Relaxed structures: TeVO4

A uniaxial stress strained TeVO4 along [100]. Positive strain is tensile. The atoms and the rest of the lattice relaxed, so that the only stress is the imposed one.

TeVO4 (P21/c), spin-polarized, relaxed in PBE (VASP):
{"group": "P2_1/c", "cell": {"a": 5.122, "b": 5.006, "c": 12.759, "beta": 106.61}, "sites": [["O", "4e", 0.0609, 0.1109, 0.8369], ["O", "4e", 0.2597, 0.5501, 0.9826], ["O", "4e", 0.3669, 0.048, 0.0674], ["O", "4e", 0.4364, 0.0789, 0.2991], ["Te", "4e", 0.1758, 0.198, 0.1659], ["V", "4e", 0.3862, 0.225, 0.4327]]}

TeVO4 (P21/c), +1.5% uniaxial strain along [100], spin-polarized, relaxed in PBE (VASP):
{"group": "P2_1/c", "cell": {"a": 5.199, "b": 4.992, "c": 12.739, "beta": 106.78}, "sites": [["O", "4e", 0.061, 0.1102, 0.8376], ["O", "4e", 0.2628, 0.55, 0.9832], ["O", "4e", 0.3678, 0.0469, 0.0677], ["O", "4e", 0.432, 0.079, 0.2987], ["Te", "4e", 0.1755, 0.1964, 0.165], ["V", "4e", 0.3848, 0.2256, 0.4326]]}

TeVO4 (P21/c), +3% uniaxial strain along [100], spin-polarized, relaxed in PBE (VASP):
{"group": "P2_1/c", "cell": {"a": 5.276, "b": 4.981, "c": 12.722, "beta": 106.96}, "sites": [["O", "4e", 0.0608, 0.1101, 0.8385], ["O", "4e", 0.2659, 0.5499, 0.9837], ["O", "4e", 0.3689, 0.0459, 0.068], ["O", "4e", 0.4278, 0.0792, 0.2983], ["Te", "4e", 0.1752, 0.1943, 0.164], ["V", "4e", 0.3833, 0.226, 0.4326]]}

TeVO4 (P21/c), +4.5% uniaxial strain along [100], spin-polarized, relaxed in PBE (VASP):
{"group": "P2_1/c", "cell": {"a": 5.352, "b": 4.972, "c": 12.707, "beta": 107.13}, "sites": [["O", "4e", 0.0604, 0.1104, 0.8394], ["O", "4e", 0.2689, 0.55, 0.9842], ["O", "4e", 0.37, 0.0449, 0.0684], ["O", "4e", 0.4235, 0.0794, 0.2978], ["Te", "4e", 0.1747, 0.192, 0.1631], ["V", "4e", 0.3817, 0.2265, 0.4325]]}

TeVO4 (P21/c), +4.5% uniaxial strain along [100], other dimensions held, spin-polarized, relaxed in PBE (VASP):
{"group": "P2_1/c", "cell": {"a": 5.352, "b": 5.006, "c": 12.807, "beta": 107.32}, "sites": [["O", "4e", 0.0589, 0.1118, 0.8405], ["O", "4e", 0.2692, 0.5492, 0.9839], ["O", "4e", 0.3714, 0.045, 0.0685], ["O", "4e", 0.4228, 0.08, 0.2983], ["Te", "4e", 0.1761, 0.1882, 0.1629], ["V", "4e", 0.3809, 0.2257, 0.4327]]}
